Relaxed structures: LiF

Hydrostatic pressure was applied to LiF. The atoms and the lattice relaxed at each pressure.

LiF (Fm-3m), relaxed in PBE+D3(BJ) (Quantum ESPRESSO):
{"group": "Fm-3m", "cell": {"a": 3.993}, "sites": [["F", "4b", 0, 0, 0.5], ["Li", "4a", 0, 0, 0]]}

LiF (Fm-3m), relaxed in PBE+D3 (SIESTA):
{"group": "Fm-3m", "cell": {"a": 4.023}, "sites": [["F", "4b", 0, 0, 0.5], ["Li", "4a", 0, 0, 0]]}

LiF (Fm-3m), at 1.5 GPa, relaxed in PBEsol (ABINIT):
{"group": "Fm-3m", "cell": {"a": 3.988}, "sites": [["F", "4b", 0, 0, 0.5], ["Li", "4a", 0, 0, 0]]}

LiF (Fm-3m), at 1.5 GPa, relaxed in PBE+D3(BJ) (Quantum ESPRESSO):
{"group": "Fm-3m", "cell": {"a": 3.968}, "sites": [["F", "4b", 0, 0, 0.5], ["Li", "4a", 0, 0, 0]]}

LiF (Fm-3m), at 1.5 GPa, relaxed in r2SCAN (VASP):
{"group": "Fm-3m", "cell": {"a": 3.956}, "sites": [["F", "4b", 0, 0, 0.5], ["Li", "4a", 0, 0, 0]]}

LiF (Fm-3m), at 1.5 GPa, relaxed in PBE+D3 (SIESTA):
{"group": "Fm-3m", "cell": {"a": 3.991}, "sites": [["F", "4b", 0, 0, 0.5], ["Li", "4a", 0, 0, 0]]}

LiF (Fm-3m), at 3 GPa, relaxed in PBEsol (ABINIT):
{"group": "Fm-3m", "cell": {"a": 3.964}, "sites": [["F", "4b", 0, 0, 0.5], ["Li", "4a", 0, 0, 0]]}

LiF (Fm-3m), at 3 GPa, relaxed in PBE+D3(BJ) (Quantum ESPRESSO):
{"group": "Fm-3m", "cell": {"a": 3.944}, "sites": [["F", "4b", 0, 0, 0.5], ["Li", "4a", 0, 0, 0]]}

LiF (Fm-3m), at 3 GPa, relaxed in r2SCAN (VASP):
{"group": "Fm-3m", "cell": {"a": 3.935}, "sites": [["F", "4b", 0, 0, 0.5], ["Li", "4a", 0, 0, 0]]}

LiF (Fm-3m), at 3 GPa, relaxed in PBE+D3 (SIESTA):
{"group": "Fm-3m", "cell": {"a": 3.968}, "sites": [["F", "4b", 0, 0, 0.5], ["Li", "4a", 0, 0, 0]]}

LiF (Fm-3m), at 4.5 GPa, relaxed in PBEsol (ABINIT):
{"group": "Fm-3m", "cell": {"a": 3.942}, "sites": [["F", "4b", 0, 0, 0.5], ["Li", "4a", 0, 0, 0]]}

LiF (Fm-3m), at 4.5 GPa, relaxed in PBE+D3(BJ) (Quantum ESPRESSO):
{"group": "Fm-3m", "cell": {"a": 3.922}, "sites": [["F", "4b", 0, 0, 0.5], ["Li", "4a", 0, 0, 0]]}

LiF (Fm-3m), at 4.5 GPa, relaxed in r2SCAN (VASP):
{"group": "Fm-3m", "cell": {"a": 3.914}, "sites": [["F", "4b", 0, 0, 0.5], ["Li", "4a", 0, 0, 0]]}

LiF (Fm-3m), at 4.5 GPa, relaxed in PBE+D3 (SIESTA):
{"group": "Fm-3m", "cell": {"a": 3.947}, "sites": [["F", "4b", 0, 0, 0.5], ["Li", "4a", 0, 0, 0]]}

LiF (Fm-3m), at 6 GPa, relaxed in PBEsol (ABINIT):
{"group": "Fm-3m", "cell": {"a": 3.92}, "sites": [["F", "4b", 0, 0, 0.5], ["Li", "4a", 0, 0, 0]]}

LiF (Fm-3m), at 6 GPa, relaxed in PBE+D3(BJ) (Quantum ESPRESSO):
{"group": "Fm-3m", "cell": {"a": 3.902}, "sites": [["F", "4b", 0, 0, 0.5], ["Li", "4a", 0, 0, 0]]}

LiF (Fm-3m), at 6 GPa, relaxed in r2SCAN (VASP):
{"group": "Fm-3m", "cell": {"a": 3.894}, "sites": [["F", "4b", 0, 0, 0.5], ["Li", "4a", 0, 0, 0]]}

LiF (Fm-3m), at 6 GPa, relaxed in PBE+D3 (SIESTA):
{"group": "Fm-3m", "cell": {"a": 3.925}, "sites": [["F", "4b", 0, 0, 0.5], ["Li", "4a", 0, 0, 0]]}
